Crystal record: Sn3ZnO4 (Pm-3m)

Sn3ZnO4 was modelled from Mg3ZnO4 (Cmmm) by relaxing it anew from a structure of space group Pm-3m, then replacing Mg by Sn.

PBEsol: plane-wave DFT (VASP), gave the structure
MACE-MPA-0: machine-learned potential, relaxed for itself

Computing times, on virtual CPUs of a shared server
Method | k-points | One run
PBEsol (VASP) | 9×9×9 | 1.7 min on 1 CPU
MACE-MPA-0 | n/a | under 1 s on 1 CPU
One run is the wall time to compute the 8-atom cell from scratch, at fixed geometry with those k-points, plus any analysis of its bands, orbitals and charges, which differs between methods.

A machine-learned potential finds that this structure, once disturbed, distorts and gains at least 354 meV per atom. The density of states is a broadened average over interpolated bands, and can be 20% or more from the value at the Fermi level itself.

Method | Formation energy (eV/atom) | Volume per atom (Å³) | Bulk modulus (GPa) | Density of states within 0.4 eV of E_F (states/eV per atom)
PBEsol | −0.878 | 14.66 | n/a | 0.22
MACE-MPA-0 | −0.880 | 15.86 | 99 | n/a

It has no band gap in PBEsol, and the states at the Fermi level are mainly O p and Sn s.

At 0 K, MACE-MPA-0 finds it unstable, with imaginary vibration at the zone centre (down to 345i cm⁻¹).

The crystal is cubic (Pm-3m). Its primitive cell in fractional coordinates:
a, b, c = 4.895, 4.895, 4.895 Å; α, β, γ = 90°, 90°, 90°
O 0.5 0 0
O 0.5 0.5 0.5
O 0 0 0.5
O 0 0.5 0
Sn 0 0.5 0.5
Sn 0.5 0 0.5
Sn 0.5 0.5 0
Zn 0 0 0